Relaxed structures: MgCN2

In MgCN2, a fraction x of the Mg atoms was replaced by Ba. Every composition used one cell of 16 atoms with 4 of these sites, and the atoms and the lattice relaxed.

BaMg3C4N8 (R-3m), relaxed in PBEsol (VASP):
{"group": "R-3m", "cell": {"a": 7.061, "c": 14.249}, "sites": [["Ba", "3a", 0, 0, 0], ["C", "3b", 0, 0, 0.5], ["C", "9d", 0, 0.5, 0.5], ["Mg", "9e", 0, 0.5, 0], ["N", "6c", 0, 0, 0.4132], ["N", "18h", 0.0493, 0.5247, 0.416]]}

BaMg3C4N8 (R-3m), relaxed in r2SCAN (VASP):
{"group": "R-3m", "cell": {"a": 7.094, "c": 14.225}, "sites": [["Ba", "3a", 0, 0, 0], ["C", "3b", 0, 0, 0.5], ["C", "9d", 0, 0.5, 0.5], ["Mg", "9e", 0, 0.5, 0], ["N", "6c", 0, 0, 0.4134], ["N", "18h", 0.0504, 0.5252, 0.4164]]}

BaMg3C4N8 (R-3m), relaxed in TM (VASP):
{"group": "R-3m", "cell": {"a": 7.056, "c": 14.24}, "sites": [["Ba", "3a", 0, 0, 0], ["C", "3b", 0, 0, 0.5], ["C", "9d", 0, 0.5, 0.5], ["Mg", "9e", 0, 0.5, 0], ["N", "6c", 0, 0, 0.4131], ["N", "18h", 0.0517, 0.5259, 0.4162]]}

BaMgC2N4 (P2/m), relaxed in HSE06 (VASP):
{"group": "P2/m", "cell": {"a": 5.345, "b": 3.745, "c": 6.397, "beta": 110.61}, "sites": [["Ba", "1a", 0, 0, 0], ["C", "1c", 0, 0, 0.5], ["C", "1e", 0.5, 0.5, 0], ["Mg", "1h", 0.5, 0.5, 0.5], ["N", "2m", 0.2078, 0, 0.4584], ["N", "2n", 0.3975, 0.5, 0.1435]]}

BaMgC2N4 (P2/m), relaxed in PBEsol (VASP):
{"group": "P2/m", "cell": {"a": 5.29, "b": 3.686, "c": 6.461, "beta": 111.49}, "sites": [["Ba", "1a", 0, 0, 0], ["C", "1c", 0, 0, 0.5], ["C", "1e", 0.5, 0.5, 0], ["Mg", "1h", 0.5, 0.5, 0.5], ["N", "2m", 0.2061, 0, 0.4519], ["N", "2n", 0.4041, 0.5, 0.1474]]}

BaMgC2N4 (P2/m), relaxed in r2SCAN (VASP):
{"group": "P2/m", "cell": {"a": 5.273, "b": 3.688, "c": 6.506, "beta": 110.8}, "sites": [["Ba", "1a", 0, 0, 0], ["C", "1c", 0, 0, 0.5], ["C", "1e", 0.5, 0.5, 0], ["Mg", "1h", 0.5, 0.5, 0.5], ["N", "2m", 0.2054, 0, 0.4508], ["N", "2n", 0.4123, 0.5, 0.1515]]}

BaMgC2N4 (P2/m), relaxed in TM (VASP):
{"group": "P2/m", "cell": {"a": 5.103, "b": 3.61, "c": 6.678, "beta": 111.34}, "sites": [["Ba", "1a", 0, 0, 0], ["C", "1c", 0, 0, 0.5], ["C", "1e", 0.5, 0.5, 0], ["Mg", "1h", 0.5, 0.5, 0.5], ["N", "2m", 0.1982, 0, 0.4351], ["N", "2n", 0.4399, 0.5, 0.1633]]}

Ba3MgC4N8 (R-3m), relaxed in PBEsol (VASP):
{"group": "R-3m", "cell": {"a": 8.089, "c": 14.52}, "sites": [["Ba", "9e", 0, 0.5, 0], ["C", "3b", 0, 0, 0.5], ["C", "9d", 0, 0.5, 0.5], ["Mg", "3a", 0, 0, 0], ["N", "6c", 0, 0, 0.4154], ["N", "18h", 0.0516, 0.5258, 0.5818]]}

Ba3MgC4N8 (R-3m), relaxed in r2SCAN (VASP):
{"group": "R-3m", "cell": {"a": 8.178, "c": 14.479}, "sites": [["Ba", "9e", 0, 0.5, 0], ["C", "3b", 0, 0, 0.5], ["C", "9d", 0, 0.5, 0.5], ["Mg", "3a", 0, 0, 0], ["N", "6c", 0, 0, 0.4155], ["N", "18h", 0.0547, 0.5273, 0.5811]]}

Ba3MgC4N8 (R-3m), relaxed in TM (VASP):
{"group": "R-3m", "cell": {"a": 8.148, "c": 14.416}, "sites": [["Ba", "9e", 0, 0.5, 0], ["C", "3b", 0, 0, 0.5], ["C", "9d", 0, 0.5, 0.5], ["Mg", "3a", 0, 0, 0], ["N", "6c", 0, 0, 0.4148], ["N", "18h", 0.0564, 0.5282, 0.5817]]}

BaCN2 (R-3m), relaxed in HSE06 (VASP):
{"group": "R-3m", "cell": {"a": 4.297, "c": 15.329}, "sites": [["Ba", "3a", 0, 0, 0], ["C", "3b", 0, 0, 0.5], ["N", "6c", 0, 0, 0.4198]]}

BaCN2 (R-3m), relaxed in TM (VASP):
{"group": "R-3m", "cell": {"a": 4.281, "c": 15.292}, "sites": [["Ba", "3a", 0, 0, 0], ["C", "3b", 0, 0, 0.5], ["N", "6c", 0, 0, 0.4189]]}
